Relaxed structures: Sr5N2S2

Films of Sr5N2S2 were cut with (010), (100) or (110) faces. Each has the bulk's composition, and bare surfaces. Indices refer to the conventional cell of the ordered crystal (C2/m). The in-plane lattice was held at the bulk's, and all atoms relaxed.

Sr5N2S2 (C2/m), relaxed in HSE06:
{"group": "C2/m", "cell": {"a": 13.945, "b": 4.9, "c": 8.067, "beta": 125.06}, "sites": [["N", "4i", 0.111, 0, 0.4183], ["S", "4i", 0.1217, 0.5, 0.9687], ["Sr", "2a", 0, 0, 0], ["Sr", "4i", 0.1205, 0, 0.7367], ["Sr", "4i", 0.1466, 0.5, 0.3771]]}

The (010) surface of Sr5N2S2 (C2/m), 9.7 Å film, relaxed in HSE06:
36
Lattice="11.4157 -0.0184 0 -0.0269 8.0662 0 0 0 20.312" pbc="T T F"
Sr 9.626 1.763 6.429
Sr 1.763 6.284 6.429
S 1.449 1.242 6.479
S 9.94 6.806 6.479
Sr 4.325 0.816 6.613
Sr 7.063 7.232 6.613
N 6.871 1.622 6.673
Sr 5.694 4.024 6.654
N 4.518 6.425 6.673
Sr 0 0 8.799
N 10.074 2.431 8.756
Sr 1.382 3.091 8.797
Sr 10.007 4.957 8.797
N 1.315 5.617 8.756
Sr 7.355 2.198 9.036
S 4.312 2.782 9.019
S 7.076 5.266 9.019
Sr 4.034 5.849 9.036
S 1.382 1.242 11.293
Sr 9.755 1.807 11.276
Sr 1.634 6.241 11.276
S 10.007 6.806 11.293
Sr 4.312 0.933 11.515
Sr 5.694 4.024 11.513
Sr 7.077 7.115 11.515
N 7.036 1.575 11.556
N 4.353 6.473 11.556
N 10.239 2.383 13.639
N 1.149 5.665 13.639
Sr 0 0 13.658
Sr 1.369 3.208 13.699
Sr 10.02 4.84 13.699
S 4.246 2.782 13.833
S 7.143 5.266 13.833
Sr 7.484 2.242 13.883
Sr 3.904 5.806 13.883

The (100) surface of Sr5N2S2 (C2/m), 11.3 Å film, relaxed in HSE06:
18
Lattice="8.0663 0 0 0 4.9003 0 0 0 21.9502" pbc="T T F"
Sr 5.941 0 6.543
S 2.813 0 6.594
Sr 0.967 2.45 6.814
N 6.579 2.45 7.053
Sr 4.042 2.45 8.041
N 1.557 2.45 9.347
S 5.234 0 9.474
Sr 7.111 2.45 9.54
Sr 2.174 0 9.76
Sr 1.83 2.45 12.19
Sr 4.959 0 12.411
S 6.836 2.45 12.476
N 2.446 0 12.603
Sr 8.027 0 13.909
N 5.491 0 14.897
Sr 3.037 0 15.137
S 1.19 2.45 15.356
Sr 6.129 2.45 15.408

The (100) surface of Sr5N2S2 (C2/m), 11.3 Å film, relaxed in PBEsol:
18
Lattice="7.9731 0 0 0 4.8747 0 0 0 21.9502" pbc="T T F"
Sr 5.859 0 6.589
S 2.767 0 6.659
Sr 0.955 2.437 6.846
N 6.488 2.437 7.098
Sr 3.984 2.437 8.08
N 1.535 2.437 9.361
S 5.176 0 9.479
Sr 7.013 2.437 9.565
Sr 2.134 0 9.77
Sr 1.823 2.437 12.18
Sr 4.917 0 12.385
S 6.754 2.437 12.471
N 2.422 0 12.589
Sr 7.946 0 13.87
N 5.442 0 14.852
Sr 3.002 0 15.105
S 1.19 2.437 15.291
Sr 6.071 2.437 15.361

The (100) surface of Sr5N2S2 (C2/m), 11.3 Å film, relaxed in r2SCAN:
18
Lattice="8.0677 0 0 0 4.9137 0 0 0 21.9502" pbc="T T F"
Sr 5.93 0 6.527
S 2.805 0 6.595
Sr 0.967 2.457 6.801
N 6.572 2.457 7.046
Sr 4.036 2.457 8.043
N 1.558 2.457 9.351
S 5.238 0 9.469
Sr 7.105 2.457 9.539
Sr 2.175 0 9.765
Sr 1.83 2.457 12.186
Sr 4.967 0 12.411
S 6.834 2.457 12.481
N 2.446 0 12.599
Sr 8.036 0 13.907
N 5.5 0 14.905
Sr 3.037 0 15.15
S 1.199 2.457 15.355
Sr 6.142 2.457 15.424

The (110) surface of Sr5N2S2 (C2/m), 13.4 Å film, relaxed in HSE06:
27
Lattice="7.3906 0.0008 0 -3.0203 6.779 0 0 0 25.3453" pbc="T T F"
S 0.791 0.733 6.585
Sr 4.078 4.843 6.697
Sr -0.106 5.902 7.75
N -1.392 3.837 7.898
Sr 5.765 1.288 8.059
N 2.338 5.168 8.469
Sr 1.104 2.954 8.58
S 3.183 1.285 9.875
Sr 4.613 3.977 9.891
S -0.731 1.935 10.962
Sr 2.177 6.01 11.019
Sr 1.361 0.223 12.137
N 4.465 4.857 12.248
Sr 4.116 2.125 12.673
N 0.747 6.173 13.097
Sr -0.519 4.027 13.209
Sr 3.035 5.019 14.326
S 1.572 2.314 14.383
Sr 3.619 0.273 15.454
S 5.049 2.966 15.471
Sr -0.262 1.296 16.766
N 2.874 5.862 16.876
Sr 2.468 2.963 17.286
N 2.234 0.413 17.448
Sr -2.073 5.127 17.595
Sr 1.133 6.187 18.648
S 0.05 3.517 18.76

The (110) surface of Sr5N2S2 (C2/m), 13.4 Å film, relaxed in PBEsol:
27
Lattice="7.3232 0 0 -2.9935 6.695 0 0 0 25.3453" pbc="T T F"
S 0.791 0.711 6.631
Sr 4.05 4.751 6.715
Sr -0.086 5.829 7.77
N -1.359 3.777 7.925
Sr 5.721 1.235 8.101
N 2.345 5.098 8.502
Sr 1.1 2.896 8.622
S 3.166 1.248 9.896
Sr 4.578 3.932 9.901
S -0.724 1.915 10.964
Sr 2.158 5.919 11.03
Sr 1.352 0.231 12.136
N 4.426 4.793 12.255
Sr 4.078 2.098 12.673
N 0.737 6.099 13.091
Sr -0.519 3.966 13.209
Sr 3.005 4.973 14.315
S 1.558 2.282 14.381
Sr 3.578 0.265 15.444
S 4.99 2.948 15.449
Sr -0.267 1.301 16.723
N 2.818 5.794 16.843
Sr 2.436 2.962 17.244
N 2.192 0.42 17.42
Sr -2.074 5.062 17.575
Sr 1.113 6.14 18.63
S 0.042 3.486 18.715

The (110) surface of Sr5N2S2 (C2/m), 13.4 Å film, relaxed in r2SCAN:
27
Lattice="7.406 -0.0028 0 -3.0299 6.7805 0 0 0 25.3453" pbc="T T F"
S 0.797 0.729 6.573
Sr 4.09 4.826 6.667
Sr -0.103 5.904 7.734
N -1.391 3.831 7.884
Sr 5.78 1.263 8.056
N 2.356 5.167 8.465
Sr 1.1 2.946 8.578
S 3.189 1.274 9.87
Sr 4.614 3.974 9.875
S -0.731 1.939 10.957
Sr 2.186 6.004 11.018
Sr 1.366 0.227 12.134
N 4.466 4.855 12.243
Sr 4.124 2.123 12.673
N 0.751 6.172 13.103
Sr -0.525 4.023 13.211
Sr 3.031 5.023 14.327
S 1.573 2.31 14.389
Sr 3.634 0.273 15.47
S 5.058 2.973 15.475
Sr -0.259 1.304 16.768
N 2.862 5.861 16.88
Sr 2.467 2.984 17.29
N 2.232 0.418 17.461
Sr -2.086 5.126 17.611
Sr 1.127 6.201 18.678
S 0.044 3.52 18.772
